Relaxed structures: La3CrAlS7

One point defect at a time was put into La3CrAlS7: S vacancy (site 3 of 3); La interstitial; O interstitial. The perfect cell has 24 atoms. Its lattice was held, and the atoms relaxed.

La3CrAlS7 (P63), spin-polarized, relaxed in LC-ωPBE:
{"group": "P6_3", "cell": {"a": 10.216, "c": 5.955}, "sites": [["Al", "2b", "1/3", "2/3", 0.4217], ["Cr", "2a", 0, 0, 0.2779], ["La", "6c", 0.135, 0.3733, 0.003], ["S", "2b", "1/3", "2/3", 0.79], ["S", "6c", 0.0837, 0.2302, 0.5285], ["S", "6c", 0.1041, 0.5867, 0.2763]]}

A neutral S vacancy (site 3 of 3) in La3CrAlS7 (P63), 24-atom cell, spin-polarized, relaxed in r2SCAN:
23
Lattice="0 0 6.0417 10.2512 0 0 -5.1256 8.8778 0" pbc="T T T"
Al 5.139 2.909 0.471
S 5.456 0.843 1.333
S 3.199 3.646 1.345
S -0.012 6.014 1.338
Cr 5.129 8.855 1.324
S 6.722 4.244 1.353
S 0.321 2.026 2.684
S -3.507 7.577 2.862
La 3.103 1.224 2.978
La 7.681 2.116 3.012
La 4.569 5.543 3.016
S 3.172 8.134 2.981
Al -0.062 6.235 3.641
S 5.136 2.894 4.297
S 1.92 5.194 4.349
S -1.573 4.607 4.368
Cr -5.102 8.851 4.353
S 1.963 0.726 5.703
S 8.688 1.26 5.829
La 1.987 7.631 5.948
La 0.512 3.377 6.034
La -2.501 6.702 6.026
S 4.787 6.806 6.012

A neutral S vacancy (site 3 of 3) in La3CrAlS7 (P63), 24-atom cell, spin-polarized, relaxed in PBEsol:
23
Lattice="0 0 5.9004 10.1191 0 0 -5.0595 8.7634 0" pbc="T T T"
Al 5.051 2.871 0.467
S 5.381 0.794 1.305
S 3.112 3.618 1.329
S 6.639 4.219 1.316
S -0.009 5.928 1.261
Cr -5.043 8.746 1.303
S 0.318 1.952 2.751
S -3.449 7.469 2.823
S 3.184 8.029 2.807
La 3.055 1.184 2.92
La 7.577 2.071 2.926
La 4.538 5.475 2.97
Al -0.083 6.198 3.552
S 5.063 2.846 4.157
S 1.905 5.145 4.238
S -1.574 4.53 4.251
Cr -5.04 8.741 4.255
S 1.904 0.713 5.681
S 8.576 1.233 5.705
S 4.758 6.771 5.757
La 1.992 7.532 5.83
La 0.493 3.325 5.876
La -2.473 6.639 5.875

A neutral S vacancy (site 3 of 3) in La3CrAlS7 (P63), 24-atom cell, spin-polarized, relaxed in r2SCAN+rVV10:
23
Lattice="0 0 6.0113 10.2027 0 0 -5.1014 8.8358 0" pbc="T T T"
Al 5.112 2.897 0.465
S 5.418 0.824 1.316
S 3.177 3.644 1.332
S 6.703 4.225 1.336
S -0.01 5.978 1.325
Cr 5.107 8.815 1.327
S 0.319 2.024 2.696
S -3.474 7.536 2.86
La 3.088 1.222 2.965
La 7.641 2.099 2.986
La 4.563 5.515 3.005
S 3.155 8.088 2.962
Al -0.063 6.211 3.618
S 5.114 2.878 4.266
S -1.582 4.587 4.334
S 1.915 5.157 4.316
Cr -5.078 8.811 4.341
S 1.956 0.732 5.696
S 8.631 1.259 5.815
La 1.981 7.588 5.919
La 0.499 3.36 5.998
La -2.483 6.685 5.991
S 4.771 6.77 5.977

A neutral S vacancy (site 3 of 3) in La3CrAlS7 (P63), 24-atom cell, spin-polarized, relaxed in LC-ωPBE:
23
Lattice="0 0 5.9552 10.2157 0 0 -5.1079 8.8471 0" pbc="T T T"
S 4.742 6.75 0.042
Al 5.128 2.905 0.451
S 5.458 0.854 1.305
S 3.195 3.613 1.312
S 6.694 4.235 1.325
S -0.021 5.986 1.306
Cr 5.105 8.823 1.336
S 0.342 2.051 2.637
S -3.502 7.537 2.837
La 3.111 1.201 2.918
La 7.671 2.12 2.946
La 4.533 5.521 2.951
S 3.121 8.109 3.012
Al -0.067 6.216 3.587
S 5.126 2.887 4.209
S -1.561 4.583 4.289
S 1.911 5.178 4.271
Cr -5.089 8.823 4.324
S 1.997 0.727 5.611
S 8.653 1.272 5.787
La 1.948 7.613 5.84
La 0.525 3.363 5.928
La -2.493 6.673 5.914

A neutral La interstitial in La3CrAlS7 (P63), 24-atom cell, spin-polarized, relaxed in r2SCAN:
25
Lattice="0 0 6.0417 10.2512 0 0 -5.1256 8.8778 0" pbc="T T T"
S 8.846 1.469 0.059
La -2.712 6.683 0.128
Al 5.151 2.783 0.548
La 2.308 6.344 1.337
Cr -5.058 8.84 1.344
S 3.243 3.612 1.42
S 6.586 4.257 1.372
S -0.368 5.487 1.411
S 5.614 0.77 1.473
La 7.986 2.28 2.76
S -3.558 7.504 2.805
La 3.113 1.056 2.941
S 3.485 8.296 2.905
S 0.571 2.259 3.103
La 4.828 5.341 3.404
Al -0.297 5.762 3.601
Cr 0.178 0.024 4.415
S 5.286 2.543 4.393
S 1.842 5.56 4.37
S -0.771 7.788 4.37
S -1.777 4.466 4.572
La 1.736 8.683 5.016
La 0.71 3.212 5.873
S 4.659 6.818 5.868
S 2.039 0.674 6.028

A neutral La interstitial in La3CrAlS7 (P63), 24-atom cell, spin-polarized, relaxed in PBEsol (doubtful):
25
Lattice="0 0 5.9004 10.1191 0 0 -5.0595 8.7634 0" pbc="T T T"
La -2.753 6.65 0.196
Al 5.045 2.706 0.544
Cr 0.082 0.014 1.337
S -0.384 5.316 1.348
La 2.232 6.3 1.33
S 3.165 3.608 1.45
S 6.401 4.268 1.368
S 5.597 0.678 1.451
La 7.94 2.244 2.521
S -3.608 7.493 2.833
S 3.568 8.174 2.85
La 3.093 1.016 2.921
S 0.537 1.972 2.91
La 4.778 5.335 3.47
Al -0.343 5.668 3.533
Cr 0.142 0.066 4.343
S 5.301 2.475 4.256
S 1.845 5.511 4.265
S -0.773 7.675 4.35
S -1.809 4.335 4.48
La 1.779 8.57 4.843
La 0.776 3.141 5.639
S 1.98 0.659 5.83
S 8.87 1.355 5.834
S 4.548 7.066 5.753

A neutral La interstitial in La3CrAlS7 (P63), 24-atom cell, spin-polarized, relaxed in r2SCAN+rVV10:
25
Lattice="0 0 6.0113 10.2027 0 0 -5.1014 8.8358 0" pbc="T T T"
S 8.802 1.47 0.048
La -2.707 6.658 0.127
Al 5.129 2.753 0.547
La 2.277 6.322 1.335
Cr -5.026 8.81 1.333
S 3.228 3.601 1.417
S 6.552 4.238 1.361
S -0.386 5.449 1.4
S 5.595 0.735 1.472
La 7.951 2.27 2.745
S -3.535 7.467 2.801
La 3.103 1.055 2.935
S 3.48 8.254 2.888
S 0.571 2.262 3.076
La 4.804 5.314 3.391
Al -0.306 5.729 3.585
S 1.838 5.534 4.345
Cr 0.185 0.029 4.392
S 5.273 2.521 4.365
S -0.769 7.752 4.357
S -1.793 4.442 4.553
La 1.733 8.635 4.982
La 0.714 3.203 5.846
S 4.625 6.795 5.845
S 2.047 0.682 5.994

A neutral O interstitial in La3CrAlS7 (P63), 24-atom cell, spin-polarized, relaxed in r2SCAN:
25
Lattice="0 0 6.0417 10.2512 0 0 -5.1256 8.8778 0" pbc="T T T"
La 0.284 3.364 0.004
S 4.771 6.842 0
La 1.958 7.684 0.051
Al 5.412 3.002 0.368
O 4.104 4.012 1.011
Cr 10.242 0.005 1.346
S 5.409 0.989 1.334
S 7.034 4.239 1.282
S -0.054 6.013 1.319
S 2.644 3.525 1.709
S 0.29 2.051 2.724
S 3.194 8.118 2.833
La 4.511 5.48 2.851
La 7.619 2.072 3.016
S -3.588 7.492 3.01
La 3.089 1.061 3.113
Al 0.026 5.929 3.525
S 5.128 2.946 4.226
S -1.632 4.638 4.309
S -0.33 7.971 4.405
Cr 5.062 8.813 4.367
S 1.922 5.217 4.525
S 8.565 1.255 5.712
S 1.81 0.747 5.841
La -2.557 6.772 5.986

A neutral O interstitial in La3CrAlS7 (P63), 24-atom cell, spin-polarized, relaxed in PBEsol:
25
Lattice="0 0 5.9004 10.1191 0 0 -5.0595 8.7634 0" pbc="T T T"
La 0.265 3.303 0.018
La 1.943 7.562 0.045
Al 5.346 2.967 0.359
O 4.029 4.014 0.947
Cr 10.096 0.002 1.309
S 5.348 0.94 1.297
S 6.952 4.212 1.285
S -0.066 5.922 1.255
S 2.587 3.528 1.698
S 0.296 1.995 2.776
La 4.475 5.414 2.825
S -3.566 7.434 2.826
S 3.171 7.999 2.771
La 7.528 2.015 2.947
La 3.037 1.051 3.014
Al 0.018 5.826 3.454
S 5.061 2.88 4.082
S -1.663 4.551 4.22
S -0.334 7.883 4.3
Cr 5.015 8.73 4.263
S 1.92 5.114 4.444
S 1.794 0.751 5.734
S 8.484 1.208 5.682
S 4.73 6.795 5.748
La -2.523 6.718 5.857

A neutral O interstitial in La3CrAlS7 (P63), 24-atom cell, spin-polarized, relaxed in r2SCAN+rVV10:
25
Lattice="0 0 6.0113 10.2027 0 0 -5.1014 8.8358 0" pbc="T T T"
La 0.263 3.348 0.01
La 1.954 7.63 0.047
Al 5.393 2.982 0.36
O 4.089 4.005 0.985
Cr 10.193 0.005 1.347
S 5.375 0.968 1.318
S 7.016 4.215 1.273
S -0.059 5.985 1.309
S 2.63 3.543 1.694
S 0.282 2.047 2.737
La 4.504 5.452 2.845
S 3.168 8.063 2.832
La 7.576 2.045 2.999
S -3.562 7.463 2.983
La 3.068 1.071 3.086
Al 0.025 5.896 3.51
S 5.101 2.926 4.194
S -1.647 4.618 4.281
S -0.32 7.945 4.374
Cr 5.041 8.775 4.353
S 1.917 5.167 4.505
S 8.516 1.244 5.706
S 1.815 0.761 5.825
La -2.537 6.756 5.962
S 4.756 6.803 5.997

A neutral O interstitial in La3CrAlS7 (P63), 24-atom cell, spin-polarized, relaxed in LC-ωPBE:
25
Lattice="0 0 5.9552 10.2157 0 0 -5.1079 8.8471 0" pbc="T T T"
La 1.949 7.666 0.036
S 4.742 6.794 0.06
Al 5.409 2.983 0.347
O 4.097 3.971 0.991
S 5.394 0.982 1.305
S 6.998 4.233 1.257
S -0.052 5.986 1.278
Cr 10.199 0.003 1.362
S 2.653 3.533 1.675
S 0.288 2.079 2.68
La 4.501 5.452 2.8
S 3.169 8.088 2.819
La 7.6 2.07 2.948
S -3.553 7.445 3.024
La 3.071 1.056 3.051
Al 0.021 5.911 3.466
S 5.111 2.923 4.139
S -1.621 4.622 4.237
S -0.338 7.94 4.332
Cr 5.04 8.784 4.336
S 1.913 5.213 4.45
S 8.503 1.283 5.629
S 1.814 0.746 5.786
La 0.293 3.35 5.934
La -2.55 6.741 5.895
